Computed properties of HfTa2Nb2N5 (R3m)

This crystal was derived from ZrTa2Nb2N5 (R3m; itself made from NbN by substitution) by replacing Zr by Hf.

How was it computed?
We optimised the atoms and lattice with plane-wave PBE, keeping the symmetry. For comparison we relaxed it with the machine-learned potential PET-OMat-S and r2SCAN.

Computing times, on virtual CPUs of a shared Intel Xeon (Granite Rapids) server
Method | k-points | One run
PBE | 11×11×11 | 3.9 min on 1 CPU
r2SCAN | 11×11×11 | 98 s on 2 CPUs
PET-OMat-S | n/a | under 1 s on 1 CPU
One run is the wall time to compute the 10-atom cell from scratch, at fixed geometry with those k-points, plus any analysis of its bands, orbitals and charges, which differs between methods.

A machine-learned potential finds that this structure, once disturbed, distorts and gains at least 60 meV per atom. The density of states is a broadened average over interpolated bands, and can be 20% or more from the value at the Fermi level itself. The k-mesh alone can make changes of about 3% in the density of states, so its trend here is hardly resolved.

Where are the atoms?
The crystal is trigonal (R3m). Its primitive cell in POSCAR format:
HfTa2Nb2N5
1.0
-3.148 0 0
1.574 -2.7263 0
1.574 0.9088 12.7932
N Hf Nb Ta
5 1 2 2
Direct
0.9973 0.9987 0.996
0.2027 0.6013 0.804
0.4026 0.2013 0.6039
0.5995 0.7997 0.3992
0.7972 0.3986 0.1958
0.9997 0.4998 0.4995
0.1984 0.0992 0.2976
0.3987 0.6993 0.098
0.6014 0.3007 0.9021
0.8025 0.9013 0.7038

What does the calculation predict?
Property | Method and value
Formation energy (eV/atom) | PBE gives −1.051, PET-OMat-S gives −1.096, r2SCAN gives −1.212
Volume per atom (Å³) | PBE gives 10.98, PET-OMat-S gives 11.09, r2SCAN gives 10.86
Bulk modulus (GPa) | PET-OMat-S gives 281
Density of states at E_F (states/eV per atom) | PBE gives 0.45, r2SCAN gives 0.43

It has no band gap in PBE, and the states at the Fermi level are mainly Nb d and Ta d. With 15×15×15 k-points in place of 11×11×11, PBE gives a density of states at E_F of 0.40 states/eV per atom.

What is known of its stability?
At 0 K, PET-OMat-S finds it unstable, with imaginary vibration in a supercell of 40 atoms (down to 246i cm⁻¹).